Relaxed structures: Bi2O3

A uniaxial stress strained Bi2O3 along [100]. Positive strain is tensile. The atoms and the rest of the lattice relaxed, so that the only stress is the imposed one.

Bi2O3 (P21/c), -2% uniaxial strain along [100], relaxed in r2SCAN (VASP):
{"group": "P2_1/c", "cell": {"a": 5.763, "b": 8.29, "c": 7.497, "beta": 112.12}, "sites": [["Bi", "4e", 0.0231, 0.1838, 0.3664], ["Bi", "4e", 0.4563, 0.541, 0.7229], ["O", "4e", 0.2346, 0.527, 0.9904], ["O", "4e", 0.2591, 0.5483, 0.3724], ["O", "4e", 0.2819, 0.2008, 0.2104]]}

Bi2O3 (P21/c), -2% uniaxial strain along [100], relaxed in PBEsol (Quantum ESPRESSO):
{"group": "P2_1/c", "cell": {"a": 5.743, "b": 8.172, "c": 7.408, "beta": 111.53}, "sites": [["Bi", "4e", 0.0209, 0.1885, 0.3715], ["Bi", "4e", 0.4567, 0.5422, 0.7235], ["O", "4e", 0.2329, 0.5307, 0.9866], ["O", "4e", 0.2574, 0.5514, 0.3756], ["O", "4e", 0.2818, 0.2084, 0.2088]]}

Bi2O3 (P21/c), -1% uniaxial strain along [100], relaxed in r2SCAN (VASP):
{"group": "P2_1/c", "cell": {"a": 5.822, "b": 8.235, "c": 7.497, "beta": 112.44}, "sites": [["Bi", "4e", 0.0233, 0.184, 0.3652], ["Bi", "4e", 0.4579, 0.5419, 0.7231], ["O", "4e", 0.2328, 0.5284, 0.99], ["O", "4e", 0.2621, 0.5486, 0.3732], ["O", "4e", 0.2796, 0.2, 0.2093]]}

Bi2O3 (P21/c), -1% uniaxial strain along [100], relaxed in PBEsol (Quantum ESPRESSO):
{"group": "P2_1/c", "cell": {"a": 5.802, "b": 8.123, "c": 7.406, "beta": 111.84}, "sites": [["Bi", "4e", 0.021, 0.1886, 0.3701], ["Bi", "4e", 0.4583, 0.5431, 0.7239], ["O", "4e", 0.231, 0.532, 0.9861], ["O", "4e", 0.2607, 0.5518, 0.3764], ["O", "4e", 0.2796, 0.2073, 0.2079]]}

Bi2O3 (P21/c), +1% uniaxial strain along [100], relaxed in r2SCAN (VASP):
{"group": "P2_1/c", "cell": {"a": 5.939, "b": 8.127, "c": 7.499, "beta": 113.1}, "sites": [["Bi", "4e", 0.0238, 0.1845, 0.363], ["Bi", "4e", 0.4612, 0.5436, 0.7234], ["O", "4e", 0.229, 0.5312, 0.9895], ["O", "4e", 0.2679, 0.5494, 0.3748], ["O", "4e", 0.2756, 0.1985, 0.2076]]}

Bi2O3 (P21/c), +1% uniaxial strain along [100], relaxed in PBEsol (Quantum ESPRESSO):
{"group": "P2_1/c", "cell": {"a": 5.919, "b": 8.028, "c": 7.405, "beta": 112.5}, "sites": [["Bi", "4e", 0.0212, 0.189, 0.3675], ["Bi", "4e", 0.4615, 0.5448, 0.7247], ["O", "4e", 0.227, 0.5348, 0.9853], ["O", "4e", 0.2668, 0.5525, 0.3778], ["O", "4e", 0.2757, 0.2053, 0.2064]]}

Bi2O3 (P21/c), +2% uniaxial strain along [100], relaxed in r2SCAN (VASP):
{"group": "P2_1/c", "cell": {"a": 5.998, "b": 8.077, "c": 7.499, "beta": 113.44}, "sites": [["Bi", "4e", 0.024, 0.1847, 0.362], ["Bi", "4e", 0.4628, 0.5444, 0.7235], ["O", "4e", 0.2269, 0.5327, 0.9892], ["O", "4e", 0.2707, 0.5498, 0.3755], ["O", "4e", 0.2738, 0.1978, 0.2069]]}

Bi2O3 (P21/c), +2% uniaxial strain along [100], relaxed in PBEsol (Quantum ESPRESSO):
{"group": "P2_1/c", "cell": {"a": 5.977, "b": 7.981, "c": 7.404, "beta": 112.84}, "sites": [["Bi", "4e", 0.0212, 0.1892, 0.3664], ["Bi", "4e", 0.4631, 0.5456, 0.725], ["O", "4e", 0.2248, 0.5362, 0.985], ["O", "4e", 0.2697, 0.553, 0.3785], ["O", "4e", 0.274, 0.2043, 0.2059]]}

Bi2O3 (P21/c), +2% uniaxial strain along [100], other dimensions held, relaxed in r2SCAN (VASP):
{"group": "P2_1/c", "cell": {"a": 5.998, "b": 8.181, "c": 7.52, "beta": 113.17}, "sites": [["Bi", "4e", 0.0245, 0.1823, 0.3617], ["Bi", "4e", 0.4623, 0.5421, 0.7234], ["O", "4e", 0.2279, 0.531, 0.99], ["O", "4e", 0.27, 0.5501, 0.375], ["O", "4e", 0.2743, 0.196, 0.2071]]}

Bi2O3 (P21/c), +2% uniaxial strain along [100], other dimensions held, relaxed in PBEsol (Quantum ESPRESSO):
{"group": "P2_1/c", "cell": {"a": 5.977, "b": 8.076, "c": 7.427, "beta": 112.58}, "sites": [["Bi", "4e", 0.022, 0.1871, 0.3666], ["Bi", "4e", 0.463, 0.5434, 0.7247], ["O", "4e", 0.2257, 0.5345, 0.9858], ["O", "4e", 0.2692, 0.5537, 0.3781], ["O", "4e", 0.275, 0.2039, 0.2064]]}
